Relaxed structures: SnO

The amount of In in SnO was varied, by putting it in place of one Sn atom in cells of 32, 16 and 8 atoms. In each cell the atoms and the lattice relaxed.

SnO (P4/nmm), relaxed in LDA (SIESTA):
{"group": "P4/nmm", "origin": 2, "cell": {"a": 3.809, "c": 4.669}, "sites": [["O", "2a", 0.25, 0.75, 0], ["Sn", "2c", 0.25, 0.25, 0.7513]]}

In substituting for Sn in SnO (P4/nmm), 6.25% In, relaxed in r2SCAN+D3(BJ) (VASP):
{"group": "I4mm", "cell": {"a": 10.69, "c": 9.48}, "sites": [["In", "2a", 0, 0, 0.7406], ["O", "8c", 0.1254, 0.1254, 0.3745], ["O", "8c", 0.1275, 0.1275, 0.8775], ["O", "16e", 0.1242, 0.3752, 0.3749], ["Sn", "2a", 0, 0, 0.2531], ["Sn", "4b", 0, 0.5, 0.2538], ["Sn", "8c", 0.2487, 0.2487, 0.7545], ["Sn", "8d", 0, 0.2476, 0.9957], ["Sn", "8d", 0, 0.2489, 0.4977]]}

In substituting for Sn in SnO (P4/nmm), 6.25% In, relaxed in PBE+D3(BJ) (VASP):
{"group": "I4mm", "cell": {"a": 10.793, "c": 9.484}, "sites": [["In", "2a", 0, 0, 0.7403], ["O", "8c", 0.1255, 0.1255, 0.3742], ["O", "8c", 0.1274, 0.1274, 0.8778], ["O", "16e", 0.1243, 0.3752, 0.3748], ["Sn", "2a", 0, 0, 0.2515], ["Sn", "4b", 0, 0.5, 0.2523], ["Sn", "8c", 0.2486, 0.2486, 0.7532], ["Sn", "8d", 0, 0.2479, 0.9972], ["Sn", "8d", 0, 0.2489, 0.4987]]}

In substituting for Sn in SnO (P4/nmm), 6.25% In, relaxed in LDA (SIESTA):
{"group": "I4mm", "cell": {"a": 10.719, "c": 9.346}, "sites": [["In", "2a", 0, 0, 0.7425], ["O", "8c", 0.1254, 0.1254, 0.3737], ["O", "8c", 0.1266, 0.1266, 0.8767], ["O", "16e", 0.1244, 0.375, 0.3753], ["Sn", "2a", 0, 0, 0.2492], ["Sn", "4b", 0, 0.5, 0.2509], ["Sn", "8c", 0.2487, 0.2487, 0.7513], ["Sn", "8d", 0, 0.2482, 0.5006], ["Sn", "8d", 0, 0.2482, 0.9988]]}

In substituting for Sn in SnO (P4/nmm), 12.5% In, relaxed in r2SCAN+D3(BJ) (VASP):
{"group": "I4mm", "cell": {"a": 7.538, "c": 9.418}, "sites": [["In", "2a", 0, 0, 0.13], ["O", "8d", 0, 0.2475, 0.5022], ["O", "8d", 0, 0.2564, 0.996], ["Sn", "2a", 0, 0, 0.6243], ["Sn", "4b", 0, 0.5, 0.1204], ["Sn", "8c", 0.2492, 0.2492, 0.378]]}

In substituting for Sn in SnO (P4/nmm), 12.5% In, relaxed in PBE+D3(BJ) (VASP):
{"group": "I4mm", "cell": {"a": 7.612, "c": 9.445}, "sites": [["In", "2a", 0, 0, 0.13], ["O", "8d", 0, 0.2474, 0.5025], ["O", "8d", 0, 0.2561, 0.9959], ["Sn", "2a", 0, 0, 0.6257], ["Sn", "4b", 0, 0.5, 0.1215], ["Sn", "8c", 0.249, 0.249, 0.377]]}

In substituting for Sn in SnO (P4/nmm), 12.5% In, relaxed in LDA (SIESTA):
{"group": "I4mm", "cell": {"a": 7.559, "c": 9.323}, "sites": [["In", "2a", 0, 0, 0.1279], ["O", "8d", 0, 0.2479, 0.5023], ["O", "8d", 0, 0.2548, 0.9968], ["Sn", "2a", 0, 0, 0.6275], ["Sn", "4b", 0, 0.5, 0.1234], ["Sn", "8c", 0.2488, 0.2488, 0.3753]]}

In substituting for Sn in SnO (P4/nmm), 25% In, relaxed in r2SCAN+D3(BJ) (VASP):
{"group": "I4mm", "cell": {"a": 5.31, "c": 9.294}, "sites": [["In", "2a", 0, 0, 0.881], ["O", "8c", 0.2481, 0.2481, 0.2484], ["Sn", "2a", 0, 0, 0.3701], ["Sn", "4b", 0, 0.5, 0.1277]]}

In substituting for Sn in SnO (P4/nmm), 25% In, relaxed in PBE+D3(BJ) (VASP):
{"group": "I4mm", "cell": {"a": 5.366, "c": 9.353}, "sites": [["In", "2a", 0, 0, 0.8805], ["O", "8c", 0.2483, 0.2483, 0.2486], ["Sn", "2a", 0, 0, 0.371], ["Sn", "4b", 0, 0.5, 0.1271]]}

In substituting for Sn in SnO (P4/nmm), 25% In, relaxed in LDA (SIESTA):
{"group": "I4mm", "cell": {"a": 5.328, "c": 9.232}, "sites": [["In", "2a", 0, 0, 0.8799], ["O", "8c", 0.249, 0.249, 0.2492], ["Sn", "2a", 0, 0, 0.3728], ["Sn", "4b", 0, 0.5, 0.1252]]}
